Tetragonal Ba2SrNa from first principles

This crystal was built from Ba2SrCa (Cmm2) by replacing Ca by Na.

We optimised the atoms and lattice with plane-wave PBEsol in our DFT code, keeping the symmetry. For comparison we relaxed it with the machine-learned potential PET-MAD-S 1.6.

Computing times, on virtual CPUs of a shared AMD EPYC server
Method | k-points | One run
PBEsol (our DFT code) | 10×10×3 | 44 s on 1 CPU
HSE06 (VASP) | 10×10×4 | not given
PET-MAD-S 1.6 | n/a | under 1 s on 1 CPU
One run is the wall time to compute the 4-atom cell from scratch, at fixed geometry with those k-points, plus any analysis of its bands, orbitals and charges, which differs between methods. HSE06 (VASP) takes its exact exchange from every second k-point along each axis.

The cell's proportions changed by 52% as it relaxed. The plasma energy is the unscreened one, from the bands' slopes on the Fermi surface, which was sampled on a fine grid of its own, and not on the k-mesh. It is not the plasmon's energy, which is shifted by transitions between bands. Among metals that have been measured, Drude fits to optical data mostly come within 10% of such values for simple and noble metals. They are up to about 40% lower for transition metals and their compounds, and lower still for strongly correlated ones. The mean over directions is a root mean square. The product ρλ of resistivity and mean free path follows from the Fermi surface alone, which was sampled on a fine grid of its own, and not on the k-mesh. It assumes one mean free path λ for all electrons, and gives neither ρ nor λ by itself. The smaller it is, the less resistivity a thin film's or wire's surfaces add. As a guide to real films it is rough: among metals that have been measured, fits to resistivity against thickness match it for some, and are larger for most, at times tenfold. The mean over directions is a harmonic one, and can be far from the value in any one direction: here the values in the basal plane and along c differ by a factor of up to 1.9.

Property | PBEsol | PET-MAD-S 1.6
Formation energy (eV/atom) | 0.027 | 0.012
Volume per atom (Å³) | 52.38 | 56.01
Drude plasma energy (mean over directions), in eV | 2.13 | n/a
Resistivity times mean free path, ρλ (mean over directions), in 10⁻¹⁶ Ω m² | 30.5 | n/a

It has no band gap in PBEsol. It has none in HSE06 either. Local-orbital rev-vdW-DF2 in the program CP2K has no result, as it failed a test of convergence. r2SCAN+SOC in our DFT code has no result, as it relaxes the crystal to another structure.

At 0 K, PBEsol finds no imaginary vibration in a supercell of 72 atoms. In PBEsol it is unstable against its elements.

The crystal is tetragonal (P4mm). Its primitive cell in extended XYZ format, in Å:
4
Lattice="3.1429 -3.1432 0 3.1429 3.1432 0 0 0 10.6058" pbc="T T T"
Na 3.143 0 8.016
Sr 0 0 5.828
Ba 0 0 10.409
Ba 3.143 0 2.912